Relaxed structures: Ta2NbWAl12

In Ta2NbWAl12, one Al atom in 24 (site 1 of 6) was replaced by Zn, Ge or Cd. All runs used one cell of 32 atoms, in which the atoms and the lattice relaxed.

Zn substituting for Al (site 1 of 6) in Ta2NbWAl12 (Pmmm), 1 in 24, relaxed in PBEsol:
{"group": "Fmm2", "cell": {"a": 7.635, "b": 16.9, "c": 15.232}, "sites": [["Al", "4a", 0, 0, 0.1254], ["Al", "4a", 0, 0, 0.3758], ["Al", "4a", 0, 0, 0.8718], ["Al", "8b", 0.25, 0.25, 0.0001], ["Al", "8b", 0.25, 0.25, 0.2498], ["Al", "8c", 0, 0.1234, 0.7493], ["Al", "8c", 0, 0.1239, 0.5008], ["Al", "8c", 0, 0.1246, 0.9997], ["Al", "8c", 0, 0.125, 0.2501], ["Al", "16e", 0.2496, 0.1247, 0.3744], ["Al", "16e", 0.2497, 0.1237, 0.6256], ["Nb", "8d", 0.2488, 0, 0.9993], ["Ta", "8c", 0, 0.2495, 0.6259], ["Ta", "8c", 0, 0.2498, 0.8741], ["W", "8d", 0.243, 0, 0.251], ["Zn", "4a", 0, 0, 0.6271]]}

Ge substituting for Al (site 1 of 6) in Ta2NbWAl12 (Pmmm), 1 in 24, relaxed in PBEsol:
{"group": "Fmm2", "cell": {"a": 7.71, "b": 16.927, "c": 15.141}, "sites": [["Al", "4a", 0, 0, 0.1367], ["Al", "4a", 0, 0, 0.364], ["Al", "4a", 0, 0, 0.6226], ["Al", "8b", 0.25, 0.25, 0.0002], ["Al", "8b", 0.25, 0.25, 0.2497], ["Al", "8c", 0, 0.1224, 0.2499], ["Al", "8c", 0, 0.1241, 0.4986], ["Al", "8c", 0, 0.126, 0.0017], ["Al", "8c", 0, 0.127, 0.7495], ["Al", "16e", 0.2479, 0.1237, 0.626], ["Al", "16e", 0.2488, 0.1255, 0.8739], ["Ge", "4a", 0, 0, 0.8782], ["Nb", "8d", 0.2472, 0, 0.9983], ["Ta", "8c", 0, 0.2484, 0.3742], ["Ta", "8c", 0, 0.2486, 0.1257], ["W", "8d", 0.2254, 0, 0.7517]]}

Cd substituting for Al (site 1 of 6) in Ta2NbWAl12 (Pmmm), 1 in 24, relaxed in PBEsol:
{"group": "Fmm2", "cell": {"a": 7.689, "b": 16.946, "c": 15.281}, "sites": [["Al", "4a", 0, 0, 0.125], ["Al", "4a", 0, 0, 0.3781], ["Al", "4a", 0, 0, 0.8684], ["Al", "8b", 0.25, 0.25, 0.25], ["Al", "8b", 0.25, 0.25, 0.4999], ["Al", "8c", 0, 0.1246, 0.9984], ["Al", "8c", 0, 0.1246, 0.7504], ["Al", "8c", 0, 0.125, 0.4999], ["Al", "8c", 0, 0.1251, 0.251], ["Al", "16e", 0.2463, 0.1246, 0.1257], ["Al", "16e", 0.2492, 0.1247, 0.3742], ["Cd", "4a", 0, 0, 0.6285], ["Nb", "8d", 0.2439, 0, 0.9969], ["Ta", "8c", 0, 0.2487, 0.6257], ["Ta", "8c", 0, 0.2496, 0.8742], ["W", "8d", 0.2333, 0, 0.2536]]}
